Relaxed structures: RuIrCu2Al8

In RuIrCu2Al8, one Al atom in 24 (next to 11 Al, 2 Cu, 1 Ir and 1 Ru) was replaced by Zn, Ga or Pb. All runs used one cell of 36 atoms, in which the atoms and the lattice relaxed.

RuIrCu2Al8 (C222), relaxed in HISS:
{"group": "C222", "cell": {"a": 5.02, "b": 8.387, "c": 8.613}, "sites": [["Al", "4k", 0.25, 0.25, 0.0881], ["Al", "4k", 0.25, 0.25, 0.4178], ["Al", "8l", 0.2312, 0.0806, 0.7474], ["Cu", "2b", 0, 0.5, 0], ["Cu", "2c", 0, 0.5, 0.5], ["Ir", "2a", 0, 0, 0], ["Ru", "2d", 0, 0, 0.5]]}

RuIrCu2Al8 (C222), relaxed in HSE06:
{"group": "C222", "cell": {"a": 5.027, "b": 8.433, "c": 8.63}, "sites": [["Al", "4k", 0.25, 0.25, 0.0884], ["Al", "4k", 0.25, 0.25, 0.4172], ["Al", "8l", 0.2306, 0.083, 0.7475], ["Cu", "2b", 0, 0.5, 0], ["Cu", "2c", 0, 0.5, 0.5], ["Ir", "2a", 0, 0, 0], ["Ru", "2d", 0, 0, 0.5]]}

Zn substituting for Al (next to 11 Al, 2 Cu, 1 Ir and 1 Ru) in RuIrCu2Al8 (C222), 1 in 24, relaxed in r2SCAN:
36
Lattice="-0.0175 8.4035 -0.0175 -0.009 -0.0178 8.5674 7.5429 4.1861 -0.0167" pbc="T T T"
Cu 5.017 4.176 -0.014
Ir 7.534 4.186 0.006
Cu 2.493 8.394 0.01
Ir 5.013 8.388 -0.017
Al 1.245 2.094 0.746
Al 3.757 6.286 0.749
Al 6.275 10.484 0.732
Al 3.696 3.51 2.146
Al 6.332 4.847 2.146
Al 1.295 4.856 2.145
Al 1.162 7.688 2.146
Al 6.214 7.71 2.137
Al 3.815 9.081 2.138
Al 3.755 6.289 3.548
Al 6.274 10.49 3.541
Al 1.244 2.096 3.582
Cu 2.492 8.399 4.236
Ru 2.502 4.188 4.277
Cu 5.016 4.183 4.269
Ru 7.535 4.189 4.252
Ru 5.012 8.392 4.255
Cu 7.526 8.381 4.26
Al 1.245 6.306 4.98
Al 6.261 6.287 4.968
Al 3.76 10.491 4.972
Al 1.278 3.582 6.387
Al 6.372 3.567 6.39
Al 3.715 4.849 6.397
Al 3.797 7.732 6.38
Zn 1.309 9.001 6.398
Al 6.214 9.028 6.386
Al 1.229 6.288 7.799
Al 6.246 6.258 7.793
Al 3.747 10.467 7.784
Ir 2.492 4.17 8.546
Cu 7.518 8.35 8.526

Zn substituting for Al (next to 11 Al, 2 Cu, 1 Ir and 1 Ru) in RuIrCu2Al8 (C222), 1 in 24, relaxed in PBEsol:
36
Lattice="-0.0101 8.4244 -0.0034 -0.0039 -0.0035 8.5478 7.5212 4.2032 -0.0051" pbc="T T T"
Ir 7.514 4.203 0.016
Cu 2.494 8.42 0.024
Ir 5.004 8.416 -0.002
Al 1.244 2.103 0.749
Al 3.754 6.309 0.763
Al 6.262 10.519 0.753
Al 1.302 4.899 2.15
Al 6.197 7.715 2.149
Al 3.82 9.135 2.149
Al 3.685 3.507 2.152
Al 6.32 4.895 2.151
Al 1.16 7.694 2.155
Al 3.751 6.313 3.549
Al 1.243 2.107 3.574
Al 6.26 10.527 3.551
Cu 2.491 8.423 4.243
Ru 2.498 4.207 4.275
Cu 5.005 4.204 4.277
Ru 7.514 4.209 4.253
Ru 5.003 8.421 4.264
Cu 7.51 8.414 4.275
Al 1.245 6.326 4.987
Al 6.251 6.311 4.982
Al 3.751 10.524 4.987
Al 1.3 3.514 6.386
Al 3.688 4.914 6.39
Al 3.8 7.735 6.385
Zn 1.297 9.089 6.395
Al 6.194 9.108 6.386
Al 6.362 11.968 6.385
Al 1.241 6.322 7.783
Al 6.249 6.299 7.78
Al 3.748 10.516 7.778
Ir 2.494 4.202 8.538
Cu 5.002 4.195 8.537
Cu 7.508 8.402 8.524

Zn substituting for Al (next to 11 Al, 2 Cu, 1 Ir and 1 Ru) in RuIrCu2Al8 (C222), 1 in 24, relaxed in HSE06:
36
Lattice="-0.0249 8.4091 -0.0023 -0.0022 -0.0022 8.629 7.5631 4.1824 -0.0032" pbc="T T T"
Ir 7.553 4.181 0.028
Cu 2.499 8.399 0.034
Ir 5.026 8.39 0
Al 1.252 2.094 0.73
Al 6.281 10.486 0.748
Al 3.771 6.287 0.764
Al 3.663 3.495 2.175
Al 1.333 4.867 2.174
Al 6.38 4.861 2.175
Al 1.122 7.684 2.178
Al 6.186 7.705 2.176
Al 3.87 9.105 2.174
Al 1.252 2.1 3.641
Al 3.768 6.293 3.595
Al 6.279 10.495 3.605
Ru 2.507 4.196 4.318
Cu 5.028 4.181 4.31
Ru 7.553 4.188 4.283
Cu 2.496 8.402 4.273
Ru 5.023 8.397 4.309
Cu 7.543 8.383 4.306
Al 1.242 6.317 5.021
Al 6.273 6.285 5.015
Al 3.761 10.496 5.038
Al 1.308 3.62 6.445
Al 6.442 3.58 6.446
Al 3.701 4.86 6.449
Al 3.837 7.739 6.446
Al 6.203 9.038 6.447
Zn 1.279 9.041 6.455
Al 1.242 6.314 7.872
Al 6.271 6.273 7.87
Al 3.759 10.488 7.856
Ir 2.505 4.191 8.619
Cu 5.026 4.171 8.625
Cu 7.543 8.37 8.616

Ga substituting for Al (next to 11 Al, 2 Cu, 1 Ir and 1 Ru) in RuIrCu2Al8 (C222), 1 in 24, relaxed in r2SCAN:
36
Lattice="0.0019 8.4239 -0.0086 -0.0236 -0.0087 8.5768 7.5229 4.2136 -0.0251" pbc="T T T"
Cu 5.014 4.204 -0.011
Ir 7.519 4.212 -0.017
Cu 2.502 8.408 -0.008
Ir 5.008 8.429 -0.023
Al 3.758 6.312 0.746
Al 6.287 10.523 0.738
Al 1.251 2.103 0.768
Al 1.299 4.893 2.15
Al 6.325 4.893 2.141
Al 6.199 7.743 2.139
Al 3.805 9.111 2.138
Al 3.693 3.531 2.151
Al 1.175 7.728 2.16
Al 6.274 10.536 3.543
Al 1.236 2.113 3.553
Al 3.742 6.322 3.552
Ru -0.01 0.006 4.293
Cu -0.011 4.207 4.292
Ru 2.496 4.209 4.277
Cu 5.008 4.222 4.269
Cu 2.495 8.424 4.264
Ru 5.001 8.434 4.263
Al 3.771 2.12 4.973
Al 1.246 6.314 4.999
Al 6.245 6.329 4.977
Ga 1.218 0.726 6.416
Al 1.309 3.484 6.398
Al 3.681 4.889 6.405
Al 3.813 7.716 6.387
Al 6.197 9.104 6.392
Al 6.335 11.947 6.383
Al 1.216 6.295 7.802
Al 6.218 6.303 7.796
Al 3.748 10.524 7.803
Cu 7.495 8.393 8.535
Ir 2.48 4.194 8.563

Ga substituting for Al (next to 11 Al, 2 Cu, 1 Ir and 1 Ru) in RuIrCu2Al8 (C222), 1 in 24, relaxed in PBEsol:
36
Lattice="0.001 8.4368 -0.0007 -0.0084 -0.0008 8.5596 7.5128 4.2193 -0.0078" pbc="T T T"
Cu 5.008 4.218 -0.001
Ir 7.511 4.218 0.001
Cu 2.5 8.429 0.005
Ir 5.003 8.441 -0.006
Al 1.248 2.109 0.769
Al 3.752 6.325 0.76
Al 6.273 10.543 0.759
Al 3.687 3.515 2.155
Al 1.308 4.919 2.154
Al 6.326 4.921 2.153
Al 1.175 7.726 2.162
Al 6.19 7.733 2.153
Al 3.816 9.15 2.152
Al 1.244 2.115 3.549
Al 3.746 6.33 3.554
Al 6.269 10.55 3.554
Ru -0.004 0.004 4.281
Ru 2.499 4.216 4.277
Cu 5.007 4.225 4.274
Cu 2.498 8.435 4.266
Ru 5.001 8.444 4.273
Cu 7.508 8.432 4.279
Al 3.766 2.119 4.982
Al 1.247 6.324 5.002
Al 6.244 6.334 4.99
Ga 1.214 0.754 6.4
Al 1.321 3.478 6.396
Al 3.681 4.921 6.398
Al 3.814 7.727 6.394
Al 6.192 9.144 6.395
Al 6.342 11.949 6.396
Al 1.238 6.321 7.79
Al 6.237 6.325 7.793
Al 3.762 10.552 7.799
Cu 7.501 8.424 8.541
Ir 2.493 4.212 8.554

Ga substituting for Al (next to 11 Al, 2 Cu, 1 Ir and 1 Ru) in RuIrCu2Al8 (C222), 1 in 24, relaxed in HSE06:
36
Lattice="0.0058 8.4232 -0.0048 -0.0688 -0.0048 8.6442 7.5462 4.2168 -0.0629" pbc="T T T"
Ir 7.546 12.634 -0.052
Cu 5.029 4.187 -0.037
Cu 2.514 8.392 -0.013
Al 3.783 6.303 0.734
Al 6.321 10.512 0.713
Al 1.265 2.094 0.759
Al 6.362 4.909 2.119
Al 6.168 7.736 2.139
Al 3.853 9.134 2.132
Al 3.647 3.517 2.162
Al 1.328 4.903 2.156
Al 1.129 7.712 2.184
Al 6.269 10.547 3.547
Al 1.212 2.126 3.587
Al 3.728 6.333 3.567
Ru -0.034 0.012 4.315
Cu -0.032 4.222 4.335
Ru 2.483 4.218 4.301
Cu 5 4.235 4.282
Cu 2.485 8.438 4.284
Ru 4.997 8.441 4.275
Al 3.763 2.129 4.981
Al 1.238 6.329 5.03
Al 6.251 6.339 4.978
Al 1.329 3.476 6.434
Al 3.623 4.912 6.443
Al 3.838 7.707 6.41
Al 6.14 9.134 6.42
Al 6.385 11.936 6.392
Ga 1.138 0.751 6.467
Al 6.186 6.297 7.83
Al 1.17 6.295 7.862
Al 3.705 10.517 7.862
Ir 2.444 4.199 8.618
Ir 4.959 8.421 8.598
Cu 7.476 8.385 8.562

Pb substituting for Al (next to 11 Al, 2 Cu, 1 Ir and 1 Ru) in RuIrCu2Al8 (C222), 1 in 24, relaxed in r2SCAN:
36
Lattice="0.0215 8.4274 0.0016 -0.0836 0.0016 8.7229 7.5584 4.233 -0.0724" pbc="T T T"
Ir 2.518 4.205 -0.021
Cu 5.036 4.187 -0.01
Ir 7.556 12.631 -0.012
Cu 2.536 8.363 0.094
Al 6.355 10.499 0.746
Al 1.266 2.096 0.83
Al 3.803 6.288 0.765
Al 6.329 4.907 2.131
Al 6.216 7.778 2.149
Al 3.856 9.145 2.146
Al 3.68 3.541 2.182
Al 1.288 4.844 2.173
Al 1.149 7.696 2.214
Al 1.195 2.141 3.54
Al 6.293 10.55 3.54
Al 3.727 6.324 3.56
Ru 7.501 4.233 4.248
Cu 2.507 8.422 4.236
Ru 2.48 4.22 4.344
Cu 5 4.239 4.298
Ru 5.006 8.448 4.308
Cu 7.515 8.451 4.291
Al 6.215 6.343 4.972
Al 3.83 10.574 4.952
Al 1.251 6.35 5.057
Pb 1.253 1.005 6.519
Al 1.217 3.838 6.502
Al 3.706 4.833 6.506
Al 3.881 7.607 6.453
Al 6.123 9.151 6.475
Al 6.362 11.939 6.451
Al 6.137 6.288 7.925
Al 1.173 6.32 7.971
Al 3.767 10.545 8.043
Cu 7.471 8.389 8.63
Ir 4.959 8.419 8.667

Pb substituting for Al (next to 11 Al, 2 Cu, 1 Ir and 1 Ru) in RuIrCu2Al8 (C222), 1 in 24, relaxed in PBEsol:
36
Lattice="0.015 8.4391 0.0003 -0.0361 0.0002 8.6944 7.5419 4.2331 -0.0318" pbc="T T T"
Cu 5.023 4.207 0.004
Ir 7.534 12.646 0.027
Cu 2.528 8.395 0.113
Al 1.253 2.11 0.824
Al 3.781 6.304 0.782
Al 6.316 10.526 0.771
Al 3.68 3.521 2.185
Al 1.308 4.874 2.181
Al 6.328 4.924 2.166
Al 1.147 7.685 2.201
Al 6.211 7.76 2.169
Al 3.872 9.183 2.168
Al 1.226 2.129 3.538
Al 3.751 6.316 3.571
Al 6.295 10.548 3.569
Cu 2.52 8.415 4.219
Ru 2.496 4.217 4.342
Cu 5.01 4.225 4.315
Ru 5.014 8.444 4.321
Cu 7.52 8.443 4.315
Ru 7.522 12.662 4.275
Al 6.224 6.335 5.007
Al 3.827 10.571 4.987
Al 1.261 6.346 5.052
Pb 1.282 0.985 6.497
Al 1.248 3.799 6.493
Al 3.716 4.876 6.494
Al 3.885 7.63 6.47
Al 6.143 9.168 6.479
Al 6.374 11.926 6.472
Al 1.233 6.339 7.942
Al 6.189 6.309 7.933
Al 3.805 10.564 7.981
Ir 2.475 4.212 8.683
Ir 4.992 8.433 8.671
Cu 7.5 8.419 8.652

Pb substituting for Al (next to 11 Al, 2 Cu, 1 Ir and 1 Ru) in RuIrCu2Al8 (C222), 1 in 24, relaxed in HISS:
36
Lattice="0.0581 8.3926 0.0014 -0.1031 0.001 8.7646 7.5978 4.2483 -0.0896" pbc="T T T"
Cu 5.068 4.175 -0.057
Ir 2.544 4.203 -0.028
Ir 7.633 12.609 -0.02
Cu 2.575 8.342 0.103
Al 6.436 10.476 0.706
Al 1.253 2.102 0.83
Al 3.848 6.273 0.756
Al 6.372 4.884 2.123
Al 3.672 3.558 2.189
Al 1.326 4.807 2.178
Al 1.145 7.68 2.228
Al 6.252 7.795 2.152
Al 3.945 9.125 2.151
Al 1.182 2.149 3.569
Al 3.759 6.319 3.579
Al 6.357 10.537 3.569
Ru 7.532 4.248 4.234
Cu 2.537 8.41 4.249
Cu 5.023 4.241 4.346
Ru 5.052 8.44 4.312
Cu 7.568 8.459 4.329
Ru 2.498 4.217 4.356
Al 6.262 6.348 4.927
Al 3.84 10.538 4.883
Al 1.285 6.332 5.049
Al 1.299 3.757 6.517
Al 3.668 4.898 6.528
Al 3.955 7.606 6.471
Al 6.109 9.179 6.493
Al 6.501 11.88 6.452
Pb 1.181 0.987 6.555
Al 1.194 6.296 8.026
Al 6.164 6.282 7.986
Al 3.758 10.498 8.177
Cu 7.514 8.384 8.611
Ir 4.996 8.406 8.704

Pb substituting for Al (next to 11 Al, 2 Cu, 1 Ir and 1 Ru) in RuIrCu2Al8 (C222), 1 in 24, relaxed in HSE06:
36
Lattice="0.036 8.4299 0.0054 -0.1178 0.0054 8.7797 7.5925 4.2472 -0.1003" pbc="T T T"
Ir 2.537 4.212 -0.031
Cu 5.062 4.181 -0.046
Ir 7.606 12.643 -0.032
Cu 2.558 8.366 0.118
Al 6.412 10.503 0.71
Al 1.263 2.1 0.829
Al 3.841 6.287 0.756
Al 6.378 4.932 2.114
Al 3.931 9.185 2.149
Al 3.65 3.537 2.191
Al 1.322 4.863 2.176
Al 1.106 7.679 2.238
Al 6.212 7.772 2.152
Al 1.17 2.158 3.573
Al 3.734 6.343 3.578
Al 6.314 10.574 3.565
Ru 7.516 4.25 4.238
Cu 2.509 8.446 4.243
Cu 5.005 4.256 4.33
Ru 5.023 8.468 4.318
Cu 7.541 8.482 4.306
Ru 2.479 4.234 4.362
Al 3.816 10.583 4.936
Al 6.242 6.366 4.956
Al 1.26 6.363 5.073
Al 1.256 3.787 6.528
Al 3.659 4.9 6.537
Al 3.919 7.628 6.477
Al 6.092 9.201 6.501
Al 6.441 11.925 6.461
Pb 1.193 0.986 6.566
Al 1.164 6.324 8.031
Al 6.14 6.298 7.972
Al 3.733 10.541 8.134
Cu 7.483 8.401 8.633
Ir 4.962 8.433 8.712
